Crystal record: Ti3Mo2Cu (P-3m1)

Ti3Mo2Cu was built from Ti3Co2Cu (P-3m1; itself made from TiCo by substitution) by replacing Co by Ni, then replacing Ni by Mo.

How was it computed?
r2SCAN: meta-GGA DFT (VASP), gave the structure
PBEsol: plane-wave DFT (GPAW), relaxed for itself
MACE-MPA-0: machine-learned potential, relaxed for itself
BLYP: plane-wave DFT (VASP), at the r2SCAN geometry

Computing times, on virtual CPUs of a shared Intel Xeon server
Method | k-points | One run
r2SCAN (VASP) | 11×11×8 | not given
r2SCAN (GPAW) | 11×11×8 | 2.8 min on 8 CPUs
PBEsol (GPAW) | 11×11×8 | 1.9 min on 4 CPUs
BLYP (VASP) | 11×11×8 | not given
MVS (VASP) | 11×11×8 | not given
MACE-MPA-0 | n/a | under 1 s on 1 CPU
One run is the wall time to compute the 6-atom cell from scratch, at fixed geometry with those k-points, plus any analysis of its bands, orbitals and charges, which differs between methods.

The density of states is a broadened average over interpolated bands, and can be 20% or more from the value at the Fermi level itself.

Where are the atoms?
data_Ti3Mo2Cu
_symmetry_space_group_name_H-M 'P-3m1'
_symmetry_Int_Tables_number 164
_cell_length_a 4.402
_cell_length_b 4.402
_cell_length_c 5.429
_cell_angle_alpha 90
_cell_angle_beta 90
_cell_angle_gamma 120
loop_
_atom_site_label
_atom_site_fract_x
_atom_site_fract_y
_atom_site_fract_z
Ti1 0.3333 0.6667 0.1802
Ti2 0 0 0.5
Mo1 0.6667 0.3333 0.3183
Cu1 0 0 0

What does the calculation predict?
Method | Formation energy (eV/atom) | Volume per atom (Å³) | Bulk modulus (GPa) | Density of states at E_F (states/eV per atom)
r2SCAN | −0.074 | 15.18 | n/a | 0.85
PBEsol | −0.085 | 14.77 | n/a | 0.97
MACE-MPA-0 | −0.113 | 15.30 | 143 | n/a
BLYP | n/a | n/a | n/a | 0.99

It has no band gap in r2SCAN, and the states at the Fermi level are mainly Ti d and Mo d.

What is known of its stability?
At 0 K, MACE-MPA-0 finds no imaginary vibration in a supercell of 48 atoms.